Relaxed structures: GeBiSbTe4

Biaxial strain was applied to GeBiSbTe4 in the (100) plane. Positive strain is tensile. Indices refer to the conventional cell of the ordered crystal (Cm). On the hexagonal axes of the simpler crystal in which Bi and Sb aren't told apart, (100) is of the type {0001}. The atoms and the rest of the lattice relaxed, so that the only stress is the imposed one.

GeBiSbTe4 (Cm), relaxed in r2SCAN+rVV10 (VASP):
{"group": "Cm", "cell": {"a": 28.903, "b": 4.263, "c": 7.399, "beta": 94.81}, "sites": [["Bi", "2a", 0.1297, 0.5, 0.8757], ["Bi", "2a", 0.273, 0.5, 0.259], ["Ge", "2a", 0.4928, 0, 0.4963], ["Ge", "2a", 0.4941, 0.5, 0.999], ["Sb", "2a", 0.13, 0, 0.3777], ["Sb", "2a", 0.2718, 0, 0.7556], ["Te", "2a", 0.0679, 0, 0.6826], ["Te", "2a", 0.0691, 0.5, 0.1962], ["Te", "2a", 0.2001, 0.5, 0.5652], ["Te", "2a", 0.2004, 0, 0.0684], ["Te", "2a", 0.3318, 0.5, 0.9338], ["Te", "2a", 0.3334, 0, 0.4552], ["Te", "2a", 0.4447, 0.5, 0.3123], ["Te", "2a", 0.4459, 0, 0.8178]]}

GeBiSbTe4 (Cm), -1.2% biaxial strain in the (100) plane, relaxed in r2SCAN+rVV10 (VASP):
{"group": "Cm", "cell": {"a": 29.178, "b": 4.213, "c": 7.31, "beta": 94.7}, "sites": [["Bi", "2a", 0.1297, 0.5, 0.8759], ["Bi", "2a", 0.273, 0.5, 0.259], ["Ge", "2a", 0.4928, 0, 0.4966], ["Ge", "2a", 0.4942, 0.5, 0.9989], ["Sb", "2a", 0.1299, 0, 0.3776], ["Sb", "2a", 0.2719, 0, 0.7556], ["Te", "2a", 0.0676, 0, 0.683], ["Te", "2a", 0.0688, 0.5, 0.1959], ["Te", "2a", 0.2001, 0.5, 0.5651], ["Te", "2a", 0.2005, 0, 0.0681], ["Te", "2a", 0.3321, 0.5, 0.9341], ["Te", "2a", 0.3337, 0, 0.4548], ["Te", "2a", 0.4446, 0.5, 0.3125], ["Te", "2a", 0.4457, 0, 0.8178]]}

GeBiSbTe4 (Cm), -1.2% biaxial strain in the (100) plane, relaxed in rev-vdW-DF2 (Quantum ESPRESSO):
{"group": "Cm", "cell": {"a": 28.948, "b": 4.232, "c": 7.341, "beta": 94.72}, "sites": [["Bi", "2a", 0.1295, 0.5, 0.8755], ["Bi", "2a", 0.2743, 0.5, 0.2585], ["Ge", "2a", 0.492, 0, 0.4975], ["Ge", "2a", 0.4938, 0.5, 0.9998], ["Sb", "2a", 0.13, 0, 0.3771], ["Sb", "2a", 0.2731, 0, 0.7557], ["Te", "2a", 0.0664, 0, 0.6826], ["Te", "2a", 0.0677, 0.5, 0.1955], ["Te", "2a", 0.2005, 0.5, 0.5648], ["Te", "2a", 0.2008, 0, 0.068], ["Te", "2a", 0.3344, 0.5, 0.9343], ["Te", "2a", 0.336, 0, 0.4546], ["Te", "2a", 0.4426, 0.5, 0.3123], ["Te", "2a", 0.4438, 0, 0.8187]]}

GeBiSbTe4 (Cm), -2.4% biaxial strain in the (100) plane, relaxed in r2SCAN+rVV10 (VASP):
{"group": "Cm", "cell": {"a": 29.46, "b": 4.162, "c": 7.221, "beta": 94.56}, "sites": [["Bi", "2a", 0.2269, 0, 0.7414], ["Bi", "2a", 0.3703, 0, 0.1244], ["Ge", "2a", 0.0058, 0, 0.0005], ["Ge", "2a", 0.0073, 0.5, 0.5029], ["Sb", "2a", 0.228, 0.5, 0.2446], ["Sb", "2a", 0.3701, 0.5, 0.6223], ["Te", "2a", 0.0545, 0.5, 0.1818], ["Te", "2a", 0.0557, 0, 0.6869], ["Te", "2a", 0.166, 0.5, 0.5461], ["Te", "2a", 0.1676, 0, 0.0659], ["Te", "2a", 0.2995, 0.5, 0.9322], ["Te", "2a", 0.2997, 0, 0.4351], ["Te", "2a", 0.4313, 0, 0.8043], ["Te", "2a", 0.4327, 0.5, 0.3167]]}

GeBiSbTe4 (Cm), -2.4% biaxial strain in the (100) plane, relaxed in rev-vdW-DF2 (Quantum ESPRESSO):
{"group": "Cm", "cell": {"a": 29.241, "b": 4.181, "c": 7.252, "beta": 94.62}, "sites": [["Bi", "2a", 0.1295, 0.5, 0.8754], ["Bi", "2a", 0.2743, 0.5, 0.2586], ["Ge", "2a", 0.4918, 0, 0.4973], ["Ge", "2a", 0.4938, 0.5, 0.9996], ["Sb", "2a", 0.13, 0, 0.3773], ["Sb", "2a", 0.2732, 0, 0.7558], ["Te", "2a", 0.0662, 0, 0.6828], ["Te", "2a", 0.0676, 0.5, 0.1954], ["Te", "2a", 0.2006, 0.5, 0.5649], ["Te", "2a", 0.2008, 0, 0.068], ["Te", "2a", 0.3347, 0.5, 0.9348], ["Te", "2a", 0.3363, 0, 0.4544], ["Te", "2a", 0.4423, 0.5, 0.3121], ["Te", "2a", 0.4436, 0, 0.8185]]}

GeBiSbTe4 (Cm), -3.6% biaxial strain in the (100) plane, relaxed in r2SCAN+rVV10 (VASP):
{"group": "Cm", "cell": {"a": 29.739, "b": 4.11, "c": 7.132, "beta": 94.49}, "sites": [["Bi", "2a", 0.2265, 0, 0.7409], ["Bi", "2a", 0.37, 0, 0.1241], ["Ge", "2a", 0.0059, 0, 0.0007], ["Ge", "2a", 0.0074, 0.5, 0.5036], ["Sb", "2a", 0.2281, 0.5, 0.2444], ["Sb", "2a", 0.3703, 0.5, 0.6221], ["Te", "2a", 0.0548, 0.5, 0.1825], ["Te", "2a", 0.0561, 0, 0.6873], ["Te", "2a", 0.1655, 0.5, 0.5456], ["Te", "2a", 0.1674, 0, 0.0659], ["Te", "2a", 0.2993, 0.5, 0.9317], ["Te", "2a", 0.2997, 0, 0.4353], ["Te", "2a", 0.4315, 0, 0.8049], ["Te", "2a", 0.4328, 0.5, 0.3161]]}

GeBiSbTe4 (Cm), -3.6% biaxial strain in the (100) plane, relaxed in rev-vdW-DF2 (Quantum ESPRESSO):
{"group": "Cm", "cell": {"a": 29.48, "b": 4.129, "c": 7.162, "beta": 94.61}, "sites": [["Bi", "2a", 0.2251, 0, 0.7402], ["Bi", "2a", 0.3705, 0, 0.124], ["Ge", "2a", 0.0066, 0, 0.0013], ["Ge", "2a", 0.0085, 0.5, 0.504], ["Sb", "2a", 0.2263, 0.5, 0.2435], ["Sb", "2a", 0.37, 0.5, 0.6225], ["Te", "2a", 0.0572, 0.5, 0.1829], ["Te", "2a", 0.0585, 0, 0.6893], ["Te", "2a", 0.1628, 0.5, 0.5449], ["Te", "2a", 0.1646, 0, 0.0638], ["Te", "2a", 0.2988, 0.5, 0.9318], ["Te", "2a", 0.2993, 0, 0.4347], ["Te", "2a", 0.4329, 0, 0.8049], ["Te", "2a", 0.4342, 0.5, 0.3173]]}

GeBiSbTe4 (Cm), -3.6% biaxial strain in the (100) plane, other dimensions held, relaxed in r2SCAN+rVV10 (VASP):
{"group": "Cm", "cell": {"a": 28.889, "b": 4.11, "c": 7.132, "beta": 94.64}, "sites": [["Bi", "2a", 0.2249, 0, 0.7407], ["Bi", "2a", 0.3711, 0, 0.1249], ["Ge", "2a", 0.0061, 0, 0.0007], ["Ge", "2a", 0.0082, 0.5, 0.5036], ["Sb", "2a", 0.2262, 0.5, 0.2435], ["Sb", "2a", 0.3706, 0.5, 0.6226], ["Te", "2a", 0.0564, 0.5, 0.182], ["Te", "2a", 0.0579, 0, 0.6887], ["Te", "2a", 0.1624, 0.5, 0.5443], ["Te", "2a", 0.1641, 0, 0.0647], ["Te", "2a", 0.299, 0.5, 0.9319], ["Te", "2a", 0.2992, 0, 0.4349], ["Te", "2a", 0.4337, 0, 0.8051], ["Te", "2a", 0.4354, 0.5, 0.3176]]}

GeBiSbTe4 (Cm), -3.6% biaxial strain in the (100) plane, other dimensions held, relaxed in rev-vdW-DF2 (Quantum ESPRESSO):
{"group": "Cm", "cell": {"a": 28.647, "b": 4.129, "c": 7.162, "beta": 94.66}, "sites": [["Bi", "2a", 0.2238, 0, 0.7405], ["Bi", "2a", 0.3714, 0, 0.1245], ["Ge", "2a", 0.0065, 0, 0.0007], ["Ge", "2a", 0.0089, 0.5, 0.5037], ["Sb", "2a", 0.2249, 0.5, 0.2432], ["Sb", "2a", 0.3704, 0.5, 0.6228], ["Te", "2a", 0.0585, 0.5, 0.1819], ["Te", "2a", 0.0599, 0, 0.6898], ["Te", "2a", 0.16, 0.5, 0.5444], ["Te", "2a", 0.1617, 0, 0.0638], ["Te", "2a", 0.2987, 0.5, 0.932], ["Te", "2a", 0.299, 0, 0.4346], ["Te", "2a", 0.435, 0, 0.805], ["Te", "2a", 0.4366, 0.5, 0.3181]]}
